Trigonal Li3Fe3PdO8 from first principles

This crystal was modelled from Li3Fe3NiO8 (R-3m) by replacing Ni by Pd.

We optimised the atoms and lattice with plane-wave r2SCAN in VASP, keeping the symmetry. We then ran the hybrid HSE06 (VASP) on the result. For comparison we relaxed it with PBEsol (Quantum ESPRESSO).

Computing times, on virtual CPUs of a shared Intel Xeon server
Method | k-points | One run
r2SCAN (VASP) | 7×7×7 | not given
PBEsol (Quantum ESPRESSO) | 7×7×7 | 2.2 min on 16 CPUs
rSCAN (GPAW) | 7×7×7 | not given
HSE06 (VASP) | 4×4×4 | not given
One run is the wall time to compute the 15-atom cell from scratch, at fixed geometry with those k-points, plus any analysis of its bands, orbitals and charges, which differs between methods.

Bulk Li3Fe3PdO8 was computed with parallel spins. At its relaxed geometry under PBEsol, one antiparallel start ends about 90 meV per magnetic atom higher, and no other order was tried.

data_Li3Fe3PdO8
_symmetry_space_group_name_H-M 'R-3m'
_symmetry_Int_Tables_number 166
_cell_length_a 5.928
_cell_length_b 5.928
_cell_length_c 14.488
_cell_angle_alpha 90
_cell_angle_beta 90
_cell_angle_gamma 120
loop_
_atom_site_label
_atom_site_fract_x
_atom_site_fract_y
_atom_site_fract_z
Li1 0 0.5 0.5
O1 0 0 0.2566
O2 0.1635 0.3271 0.0751
Fe1 0 0.5 0
Pd1 0 0 0

Method | Band gap (eV) | Formation energy (eV/atom) | Spin moment per atom (μB) | Volume per atom (Å³)
r2SCAN | 0.70 | −1.630 | 1.00 | 9.80
HSE06 | 2.61 | n/a | 1.00 | n/a
PBEsol | 0.00 | −1.339 | 0.97 | 9.77

In r2SCAN the valence edge is mainly O p and Fe d; the conduction edge is mainly Fe d. LDA+U in the program GPAW has no result, as it didn't converge within the allowed steps.

At 0 K, the machine-learned potential PET-OMat-S finds no imaginary vibration at the zone centre.